Tetragonal CsKCuBrCl6 from first principles

CsKCuBrCl6 was derived from Cs2CuBrCl6 (I4/mmm) by replacing 50% of the Cs by K in an ordered pattern, then rearranging the K and Cs atoms into a pattern of space group P4/nmm.

How was it computed?
HSE06: hybrid DFT (VASP), gave the structure
r2SCAN: meta-GGA DFT (VASP), relaxed for itself
MACE-MPA-0: machine-learned potential, relaxed for itself

Computing times, on virtual CPUs of a shared Intel Xeon server
Method | k-points | One run
HSE06 (VASP) | 2×2×2 | 16 min on 16 CPUs
r2SCAN (VASP) | 3×3×2 | 4.5 min on 8 CPUs
r2SCAN-L (VASP) | 3×3×2 | 8.8 min on 4 CPUs
DD-r2SCANH (VASP) | 2×2×1 | 3 min on 8 CPUs
MACE-MPA-0 | n/a | under 1 s on 1 CPU
One run is the wall time to compute the 20-atom cell from scratch, at fixed geometry with those k-points, plus any analysis of its bands, orbitals and charges, which differs between methods. One run of DD-r2SCANH (VASP) leaves out the run for its permittivity. Semilocal runs correct the energies, forces and stresses of HSE06 (VASP) for a coarse k-mesh, and a single run's time leaves them out.

A machine-learned potential finds that this structure, once disturbed, distorts and gains at least 19 meV per atom. The formation energy's elemental references include the Br2 molecule. The HSE06 k-mesh is coarse, which can put its gap about 0.05 eV off.

Where are the atoms?
Tetragonal, P4/nmm (No. 129, origin choice 1), with a = 7.609 Å, c = 10.827 Å
Cl 2c (1/2, 0, 0.0456), 2c (1/2, 0, 0.4828), 8j (0.202, 0.298, 0.2307)
Cu 2c (0, 1/2, 0.2295)
Br 2c (1/2, 0, 0.2614)
K 2a (0, 0, 0)
Cs 2b (0, 0, 1/2)

Cu has 4 Cl at 2.17 Å.

What does the calculation predict?
Property | Method and value
Band gap (eV) | HSE06 gives 1.46, r2SCAN gives 0.67
Formation energy (eV/atom) | HSE06 gives −1.019, r2SCAN gives −1.187, MACE-MPA-0 gives −1.121
Volume per atom (Å³) | HSE06 gives 31.34, r2SCAN gives 29.55, MACE-MPA-0 gives 31.89
Harmonic-mean electron mass (m_e) | r2SCAN gives 0.375
Harmonic-mean hole mass (m_e) | r2SCAN gives 0.62

In HSE06 the gap is direct in this ordered cell; the valence edge is mainly Cl p and Br p; the conduction edge is mainly Cl p and Cu d. PBEsol in the program VASP disagrees on the harmonic-mean electron mass, giving 0.234 m_e.

What is known of its stability?
At 0 K, MACE-MPA-0 finds it unstable, with imaginary vibration at the zone centre (down to 35i cm⁻¹).